Relaxed structures: VRuSi

In VRuSi, every V atom was replaced by Nb, Mo or W. Each began in the structure of VRuSi, and the atoms and the lattice relaxed within its symmetry.

VRuSi (F-43m), relaxed in rev-vdW-DF2 (CP2K):
{"group": "F-43m", "cell": {"a": 5.71}, "sites": [["Ru", "4a", 0, 0, 0], ["Si", "4c", 0.25, 0.25, 0.25], ["V", "4d", 0.25, 0.25, 0.75]]}

NbRuSi (F-43m), relaxed in LDA (Quantum ESPRESSO):
{"group": "F-43m", "cell": {"a": 5.82}, "sites": [["Nb", "4d", 0.25, 0.25, 0.75], ["Ru", "4a", 0, 0, 0], ["Si", "4c", 0.25, 0.25, 0.25]]}

NbRuSi (F-43m), relaxed in r2SCAN (VASP):
{"group": "F-43m", "cell": {"a": 5.906}, "sites": [["Nb", "4d", 0.25, 0.25, 0.75], ["Ru", "4a", 0, 0, 0], ["Si", "4c", 0.25, 0.25, 0.25]]}

NbRuSi (F-43m), relaxed in rev-vdW-DF2 (CP2K):
{"group": "F-43m", "cell": {"a": 5.914}, "sites": [["Nb", "4d", 0.25, 0.25, 0.75], ["Ru", "4a", 0, 0, 0], ["Si", "4c", 0.25, 0.25, 0.25]]}

MoRuSi (F-43m), relaxed in LDA (Quantum ESPRESSO):
{"group": "F-43m", "cell": {"a": 5.719}, "sites": [["Mo", "4d", 0.25, 0.25, 0.75], ["Ru", "4a", 0, 0, 0], ["Si", "4c", 0.25, 0.25, 0.25]]}

MoRuSi (F-43m), relaxed in rev-vdW-DF2 (CP2K):
{"group": "F-43m", "cell": {"a": 5.807}, "sites": [["Mo", "4d", 0.25, 0.25, 0.75], ["Ru", "4a", 0, 0, 0], ["Si", "4c", 0.25, 0.25, 0.25]]}

WRuSi (F-43m), relaxed in LDA (Quantum ESPRESSO):
{"group": "F-43m", "cell": {"a": 5.739}, "sites": [["Ru", "4a", 0, 0, 0], ["Si", "4c", 0.25, 0.25, 0.25], ["W", "4d", 0.25, 0.25, 0.75]]}

WRuSi (F-43m), relaxed in r2SCAN (VASP):
{"group": "F-43m", "cell": {"a": 5.781}, "sites": [["Ru", "4a", 0, 0, 0], ["Si", "4c", 0.25, 0.25, 0.25], ["W", "4d", 0.25, 0.25, 0.75]]}

WRuSi (F-43m), relaxed in rev-vdW-DF2 (CP2K):
{"group": "F-43m", "cell": {"a": 5.814}, "sites": [["Ru", "4a", 0, 0, 0], ["Si", "4c", 0.25, 0.25, 0.25], ["W", "4d", 0.25, 0.25, 0.75]]}

NbRuSi (F-43m), held on the lattice of VRuSi, relaxed in LDA (Quantum ESPRESSO):
{"group": "F-43m", "cell": {"a": 5.618}, "sites": [["Nb", "4d", 0.25, 0.25, 0.75], ["Ru", "4a", 0, 0, 0], ["Si", "4c", 0.25, 0.25, 0.25]]}

NbRuSi (F-43m), held on the lattice of VRuSi, relaxed in r2SCAN (VASP):
{"group": "F-43m", "cell": {"a": 5.692}, "sites": [["Nb", "4d", 0.25, 0.25, 0.75], ["Ru", "4a", 0, 0, 0], ["Si", "4c", 0.25, 0.25, 0.25]]}

NbRuSi (F-43m), held on the lattice of VRuSi, relaxed in rev-vdW-DF2 (CP2K):
{"group": "F-43m", "cell": {"a": 5.71}, "sites": [["Nb", "4d", 0.25, 0.25, 0.75], ["Ru", "4a", 0, 0, 0], ["Si", "4c", 0.25, 0.25, 0.25]]}
